Crystal record: VNiSi (P-62m)

This crystal was modelled from VRuSi (P-62m; itself made from ZrRuSi by substitution) by replacing Ru by Ni.

Structure relaxed by PBE in the program VASP. Relaxed separately: the machine-learned potential PET-OMat-S.

Computing times, on virtual CPUs of a shared server
Method | k-points | One run
PBE (VASP) | 6×6×9 | 2.5 min on 2 CPUs
PET-OMat-S | n/a | under 1 s on 1 CPU
One run is the wall time to compute the 9-atom cell from scratch, at fixed geometry with those k-points, plus any analysis of its bands, orbitals and charges, which differs between methods.

The density of states is a broadened average over interpolated bands, and can be 20% or more from the value at the Fermi level itself. Bulk VNiSi was computed with parallel spins. At its relaxed geometry under PBE, one antiparallel start ends about 25 meV per magnetic atom lower, so the moment, gap and stability given are not the ground state's.

The crystal is hexagonal (P-62m). Its primitive cell in extended XYZ format, in Å:
9
Lattice="5.9687 0 0 -2.9843 5.169 0 0 0 3.5903" pbc="T T T"
Si 0 0 1.795
Si 2.984 1.723 0
Si 0 3.446 0
V 1.252 2.168 1.795
V 3.466 0 1.795
V -1.733 3.001 1.795
Ni -0.745 1.29 0
Ni 1.489 0 0
Ni 2.24 3.879 0

Property | PBE | PET-OMat-S
Formation energy (eV/atom) | −0.554 | −0.548
Spin moment per atom (μB) | 0.23 | n/a
Volume per atom (Å³) | 12.31 | 12.27
Bulk modulus (GPa) | n/a | 187
Density of states at E_F (states/eV per atom) | 0.92 | n/a

It has no band gap in PBE, and the states at the Fermi level are mainly V d and Ni d.

A sample of this composition has been made, with a cell that fits Pnma (Landrum et al., 1998).

At 0 K, PET-OMat-S finds no imaginary vibration in a supercell of 72 atoms.